Relaxed structures: Mn3Sn2S2

In Mn3Sn2S2, every S atom was replaced by O or Se. Each began in the structure of Mn3Sn2S2, and the atoms and the lattice relaxed within its symmetry.

Mn3Sn2S2 (R-3m), spin-polarized, relaxed in SCAN (VASP) (doubtful):
{"group": "R-3m", "cell": {"a": 5.85, "c": 13.41}, "sites": [["Mn", "9d", 0, 0.5, 0.5], ["S", "6c", 0, 0, 0.2816], ["Sn", "3a", 0, 0, 0], ["Sn", "3b", 0, 0, 0.5]]}

Mn3Sn2O2 (R-3m), spin-polarized, unstable to distortion according to a learned potential, relaxed in SCAN (VASP) (doubtful):
{"group": "R-3m", "cell": {"a": 5.719, "c": 13.35}, "sites": [["Mn", "9d", 0, 0.5, 0.5], ["O", "6c", 0, 0, 0.2373], ["Sn", "3a", 0, 0, 0], ["Sn", "3b", 0, 0, 0.5]]}

Mn3Sn2Se2 (R-3m), spin-polarized, relaxed in SCAN (VASP) (doubtful):
{"group": "R-3m", "cell": {"a": 5.932, "c": 13.953}, "sites": [["Mn", "9d", 0, 0.5, 0.5], ["Se", "6c", 0, 0, 0.2878], ["Sn", "3a", 0, 0, 0], ["Sn", "3b", 0, 0, 0.5]]}

Mn3Sn2Se2 (R-3m), held on the lattice of Mn3Sn2S2, spin-polarized, relaxed in PBEsol (VASP):
{"group": "R-3m", "cell": {"a": 5.329, "c": 13.493}, "sites": [["Mn", "9d", 0, 0.5, 0.5], ["Se", "6c", 0, 0, 0.2922], ["Sn", "3a", 0, 0, 0], ["Sn", "3b", 0, 0, 0.5]]}

Mn3Sn2Se2 (R-3m), held on the lattice of Mn3Sn2S2, spin-polarized, relaxed in SCAN (VASP) (doubtful):
{"group": "R-3m", "cell": {"a": 5.392, "c": 13.489}, "sites": [["Mn", "9d", 0, 0.5, 0.5], ["Se", "6c", 0, 0, 0.2925], ["Sn", "3a", 0, 0, 0], ["Sn", "3b", 0, 0, 0.5]]}
